Relaxed structures: Si

The amount of In in Si was varied, by putting it in place of one Si atom in cells of 48, 32 and 16 atoms. In each cell the atoms and the lattice relaxed.

In substituting for Si in Si (I41/amd), 2.08% In, relaxed in PBEsol (VASP):
{"group": "I-4m2", "cell": {"a": 9.593, "c": 15.946}, "sites": [["In", "2d", 0, 0.5, 0.75], ["Si", "2c", 0, 0.5, 0.25], ["Si", "4e", 0, 0, 0.081], ["Si", "4e", 0, 0, 0.2595], ["Si", "4e", 0, 0, 0.4181], ["Si", "4f", 0, 0.5, 0.0868], ["Si", "4f", 0, 0.5, 0.5723], ["Si", "8g", 0.2494, 0.2494, 0], ["Si", "8i", 0, 0.2285, 0.8003], ["Si", "8i", 0, 0.2486, 0.1264], ["Si", "8i", 0, 0.2498, 0.4573], ["Si", "8i", 0, 0.25, 0.9606], ["Si", "8i", 0, 0.2527, 0.2916], ["Si", "8i", 0, 0.2538, 0.6227], ["Si", "16j", 0.2474, 0.2486, 0.6669]]}

In substituting for Si in Si (I41/amd), 3.12% In, relaxed in PBEsol (VASP):
{"group": "I-4m2", "cell": {"a": 9.574, "c": 10.777}, "sites": [["In", "2d", 0, 0.5, 0.75], ["Si", "2a", 0, 0, 0], ["Si", "2b", 0, 0, 0.5], ["Si", "2c", 0, 0.5, 0.25], ["Si", "4e", 0, 0, 0.2374], ["Si", "4f", 0, 0.5, 0.0141], ["Si", "8i", 0, 0.2286, 0.6746], ["Si", "8i", 0, 0.2492, 0.4347], ["Si", "8i", 0, 0.2513, 0.1853], ["Si", "8i", 0, 0.2535, 0.9414], ["Si", "16j", 0.2472, 0.2497, 0.8761]]}

In substituting for Si in Si (I41/amd), 6.25% In, relaxed in PBEsol (VASP):
{"group": "I-42m", "cell": {"a": 6.828, "c": 10.838}, "sites": [["In", "2b", 0, 0, 0.5], ["Si", "2a", 0, 0, 0], ["Si", "4e", 0, 0, 0.2387], ["Si", "8h", 0, 0.5, 0.1268], ["Si", "8i", 0.2333, 0.2333, 0.075], ["Si", "8i", 0.2471, 0.2471, 0.3119]]}
